Crystal record: Sr2FeAl3O8 (P21)

The starting structure is Materials Project mp-1218880.

Method
VASP relaxed the atoms and the lattice in PBE+U, with PBE PAW potentials (O, Al, Fe_pv, Sr_sv), a 520 eV cutoff, Gaussian smearing of 0.05 eV, U = 5.3 eV on Fe d and 4×3×3 k-points along the computed cell's own vectors. r2SCAN was run once at that geometry, with no U, from the same starting spins. The spins are collinear and spin–orbit coupling is left out, so no moment has an orbital part. An atom's moment is the part within a sphere round it, so the atoms' moments needn't add up to the cell's. In a test, such moments on V to Ni lay typically 0.2 to 0.4 μB from measured ordered moments. In a test, a search of spin orders like the one below ended with antiparallel spins for three in four known antiferromagnets, and with parallel ones for seven in eight ferromagnets.

Computing times, on virtual CPUs of a shared server
Method | k-points | Work | Runs | Total CPU time
PBE+U (VASP) | 4×3×3 | 1 cell of 28 atoms, relaxed | 3 | 87 min
r2SCAN (VASP) | 4×3×3 | 1 cell of 28 atoms, fixed geometry | 1 | 51 min
A total includes any relaxation, mostly from another method's geometry, and further runs for band edges, spin states, other properties or references, whose cells and meshes can differ.

The PBE+U formation energy is against the pure elements, each relaxed by the same method but with no U on Fe. It includes the fitted corrections of Wang et al. (2021) that the Materials Project uses: −0.687 eV for each O and −2.256 eV for each Fe. In a test on known compounds, such values lay typically 0.05 eV per atom from measured enthalpies, and over 0.18 in one case of ten. It doesn't show whether the crystal is stable against other compounds.

Results
Net spin moment of the 28-atom cell: PBE+U gives 10.00 μB, r2SCAN gives 10.00 μB
Formation energy: PBE+U gives −3.124 eV/atom
Volume: PBE+U gives 14.58 Å³ per atom

In PBE+U the state given has parallel spins, and a gap at the computed k-points. Its spins started with sizes of 5 μB on Fe. The crystal was first relaxed from a start with parallel spins, and one other pattern of signs was then tried at that geometry. The first state is the one given. The other had antiparallel spins that cancel, and lay within 1 meV per atom of Fe of it, above or below. So small a difference leaves the true order open. The relaxation kept the symmetry of the atoms and their starting spins. Any distortions of under 0.02 Å were then averaged out.

Structure
The crystal is monoclinic (P21). Its 28-atom cell in JSON:
{"lattice_angstrom": [[5.3033, 0.0, -0.0011], [0.0, 8.9864, 0.0], [-0.5891, 0.0, 8.5644]], "species": ["O", "O", "O", "O", "O", "O", "O", "O", "O", "O", "O", "O", "O", "O", "O", "O", "Al", "Al", "Al", "Al", "Al", "Al", "Fe", "Fe", "Sr", "Sr", "Sr", "Sr"], "fractional": [[0.6102, 0.3135, 0.7294], [0.3898, 0.8135, 0.2706], [0.9092, 0.6519, 0.2047], [0.0908, 0.1519, 0.7953], [0.3493, 0.4882, 0.3355], [0.6507, 0.9882, 0.6645], [0.6319, 0.8901, 0.9822], [0.3681, 0.3901, 0.0178], [0.9513, 0.2947, 0.1741], [0.0487, 0.7947, 0.8259], [0.4502, 0.1736, 0.2664], [0.5498, 0.6736, 0.7336], [0.8902, 0.2154, 0.4873], [0.1098, 0.7154, 0.5127], [0.9094, 0.9898, 0.2635], [0.0906, 0.4898, 0.7365], [0.7204, 0.8378, 0.7939], [0.2796, 0.3378, 0.2061], [0.2135, 0.6712, 0.7086], [0.7865, 0.1712, 0.2914], [0.8027, 0.1631, 0.6759], [0.1973, 0.6631, 0.3241], [0.7094, 0.8265, 0.1899], [0.2906, 0.3265, 0.8101], [0.2549, 0.9965, 0.4823], [0.7451, 0.4965, 0.5177], [0.1961, 0.9865, 0.0278], [0.8039, 0.4865, 0.9722]]}

Spin moments in μB, in the same order of atoms:
PBE+U: 0.12 0.12 0.13 0.13 0.01 0.01 0.14 0.14 0.00 0.00 0.00 0.00 0.01 0.01 0.13 0.13 0.00 0.00 0.00 0.00 0.01 0.01 4.22 4.22 0.00 0.00 0.00 0.00
r2SCAN: 0.16 0.16 0.17 0.17 0.01 0.01 0.18 0.18 0.00 0.00 0.00 0.00 0.01 0.01 0.16 0.16 0.00 0.00 0.00 0.00 0.01 0.01 4.02 4.02 0.00 0.00 0.00 0.00